Relaxed structures: La3ScO

In La3ScO, a fraction x of the O atoms was replaced by S. Every composition used one cell of 10 atoms with 2 of these sites, and the atoms and the lattice relaxed.

La6Sc2SO (Fm-3m), relaxed in PBEsol (our DFT code):
{"group": "Fm-3m", "cell": {"a": 10.506}, "sites": [["La", "24e", 0, 0, 0.2622], ["O", "4b", 0, 0, 0.5], ["S", "4a", 0, 0, 0], ["Sc", "8c", 0.25, 0.25, 0.25]]}

La6Sc2SO (Fm-3m), relaxed in LDA (Quantum ESPRESSO):
{"group": "Fm-3m", "cell": {"a": 10.411}, "sites": [["La", "24e", 0, 0, 0.2623], ["O", "4b", 0, 0, 0.5], ["S", "4a", 0, 0, 0], ["Sc", "8c", 0.25, 0.25, 0.25]]}

La6Sc2SO (Fm-3m), relaxed in HSE06 (our DFT code):
{"group": "Fm-3m", "cell": {"a": 10.702}, "sites": [["La", "24e", 0, 0, 0.2634], ["O", "4b", 0, 0, 0.5], ["S", "4a", 0, 0, 0], ["Sc", "8c", 0.25, 0.25, 0.25]]}

La3ScS (Pm-3m), relaxed in PBEsol (our DFT code):
{"group": "Pm-3m", "cell": {"a": 5.48}, "sites": [["La", "3c", 0, 0.5, 0.5], ["S", "1b", 0.5, 0.5, 0.5], ["Sc", "1a", 0, 0, 0]]}

La3ScS (Pm-3m), relaxed in LDA (Quantum ESPRESSO):
{"group": "Pm-3m", "cell": {"a": 5.435}, "sites": [["La", "3c", 0, 0.5, 0.5], ["S", "1b", 0.5, 0.5, 0.5], ["Sc", "1a", 0, 0, 0]]}

La3ScS (Pm-3m), relaxed in HSE06 (our DFT code):
{"group": "Pm-3m", "cell": {"a": 5.566}, "sites": [["La", "3c", 0, 0.5, 0.5], ["S", "1b", 0.5, 0.5, 0.5], ["Sc", "1a", 0, 0, 0]]}
